Relaxed structures: Ta3SbO10

The amount of N in Ta3SbO10 was varied, by putting it in place of one O atom (site 1 of 10) in cells of 28 and 14 atoms. In each cell the atoms and the lattice relaxed.

N substituting for O (site 1 of 10) in Ta3SbO10 (Pm), 5% N, spin-polarized, relaxed in PBE (VASP):
28
Lattice="-3.8741 0.0745 -3.8794 -3.8741 -0.0745 3.8794 0 13.1085 3.7901" pbc="T T T"
Ta -3.874 1.417 -2.84
O -3.864 3.354 -2.81
O -4.002 5.799 -1.077
Sb -3.9 7.989 -1.017
O -3.815 0.892 -0.911
O -1.937 5.11 0.621
O -5.811 5.184 0.816
Ta -3.864 5.17 0.9
O -3.61 7.41 0.906
O -3.88 12.334 0.905
O -5.811 1.345 0.98
Ta -3.875 1.343 1.039
O -1.937 1.36 1.094
O -3.885 3.28 1.069
N -5.811 7.498 2.46
O -3.746 5.725 2.802
O -7.618 9.873 2.809
O -4.005 9.873 2.809
Ta -3.882 11.757 2.837
O -1.937 11.762 2.824
O -5.811 11.931 2.839
Sb -3.848 7.915 2.863
O -3.934 0.817 2.968
O -1.937 8.082 3.23
Ta -3.884 5.095 4.78
O -4.139 7.336 4.786
O -3.868 12.259 4.785
Ta -3.867 11.683 6.717

N substituting for O (site 1 of 10) in Ta3SbO10 (Pm), 10% N, spin-polarized, relaxed in PBE (VASP):
14
Lattice="3.8832 0 0 0 -0.0394 -3.8875 0 13.2023 0.2976" pbc="T T T"
O 1.942 5.174 -3.013
O 0 7.306 -2.961
Ta 0 5.115 -2.909
O 0 3.227 -2.786
Ta 0 1.278 -2.733
O 1.942 1.313 -2.702
O 0 12.303 -2.403
N 1.942 8.366 -1.495
O 0 5.733 -1.008
Sb 0 7.957 -0.975
O 0 0.827 -0.774
O 0 9.892 -0.47
Ta 0 11.773 -0.46
O 1.942 11.876 -0.441
